Computed properties of La3YAl8 (P3m1)

This crystal was built from Ca3YAl8 (P3m1) by replacing Ca by La.

Method
Structure relaxed by r2SCAN in our DFT code. Relaxed separately: PBEsol (our DFT code).

Computing times, on virtual CPUs of a shared AMD EPYC server
Method | k-points | One run
r2SCAN (our DFT code) | 7×7×4 | 88 s on 1 CPU
PBEsol (our DFT code) | 7×7×4 | 40 s on 1 CPU
OFR2 (VASP) | 7×7×4 | not given
r2SCAN+SOC (our DFT code) | 7×7×4 | 2.7 min on 1 CPU
HSE06 (our DFT code) | 7×7×4 | 2 min on 6 CPUs
One run is the wall time to compute the 12-atom cell from scratch, at fixed geometry with those k-points, plus any analysis of its bands, orbitals and charges, which differs between methods.

The resistivity is only the part that phonons cause in a perfect, ordered crystal, by the Boltzmann equation with harmonic phonons and no thermal expansion. In tests, half of 74 compounds measured 1.1 to 2 times r2SCAN's value, or 1.2 to 2.1 times PBEsol's, in part from their defects. A quarter measured more, carbides often several times as much, and a few about a third less than was computed. With a mean free path under about 3 nm a real metal's resistivity begins to saturate. That is left out, and may be why PBEsol puts titanium's and vanadium's about 25% high. Vanadium's is 60% high in r2SCAN, which makes its coupling too strong. The mean over directions is the inverse of the mean conductivity, and is near a polycrystal's value.

Properties
Property | r2SCAN | PBEsol
Formation energy (eV/atom) | −0.529 | −0.491
Volume per atom (Å³) | 21.96 | 21.42
Resistivity from phonons at 300 K (mean over directions), in μΩ cm | 61.8 | 65.9
Bulk modulus (GPa) | n/a | 73

It has no band gap in r2SCAN. It has none in HSE06 either.

Stability
At 0 K, r2SCAN finds no imaginary vibration in a supercell of 96 atoms.

Structure
The crystal is trigonal (P3m1). Its primitive cell in POSCAR format:
La3YAl8
1.0
5.6773 0 0
-2.8387 4.9167 0
0 0 9.4404
Al La Y
8 3 1
Direct
0.6667 0.3333 0.4362
0.6667 0.3333 0.9312
0.4965 0.5035 0.1779
0.4965 0.993 0.1779
0.007 0.5035 0.1779
0.8364 0.1636 0.6876
0.8364 0.6728 0.6876
0.3272 0.1636 0.6876
0 0 0.0025
0 0 0.3624
0.3333 0.6667 0.4968
0.3333 0.6667 0.8644